Crystal record: Nb6PbGe (P-6m2)

This crystal was derived from V6SnGe (P-6m2; itself made from Mn3Sn by substitution) by replacing Sn by Pb, then replacing V by Nb.

How was it computed?
The geometry is from PBEsol (GPAW, 550 eV cutoff) under symmetry constraints. Values from the machine-learned potential SevenNet-0 follow a separate relaxation.

Computing times, on virtual CPUs of a shared server
Method | k-points | One run
PBEsol (GPAW) | 8×8×8 | 88 s on 6 CPUs
TPSS (VASP) | 8×8×8 | not given
SevenNet-0 | n/a | under 1 s on 1 CPU
One run is the wall time to compute the 8-atom cell from scratch, at fixed geometry with those k-points, plus any analysis of its bands, orbitals and charges, which differs between methods.

A machine-learned potential finds that this structure, once disturbed, distorts and gains at least 71 meV per atom. The density of states is a broadened average over interpolated bands, and can be 20% or more from the value at the Fermi level itself.

Where are the atoms?
The crystal is hexagonal (P-6m2). Its primitive cell in extended XYZ format, in Å:
8
Lattice="5.8318 0 0 -2.9159 5.0505 0 0 0 4.8438" pbc="T T T"
Nb 2.916 3.485 2.422
Nb 1.356 0.783 2.422
Nb 4.476 0.783 2.422
Nb 0 1.703 0
Nb 1.441 4.199 0
Nb -1.441 4.199 0
Ge 0 3.367 2.422
Pb 2.916 1.683 0

What does the calculation predict?
Property | PBEsol | SevenNet-0
Formation energy (eV/atom) | −0.004 | 0.017
Volume per atom (Å³) | 17.83 | 18.55
Density of states at E_F (states/eV per atom) | 1.10 | n/a

It has no band gap in PBEsol, and the states at the Fermi level are mainly Nb d.

What is known of its stability?
At 0 K, SevenNet-0 finds a vibration that is very soft or unstable.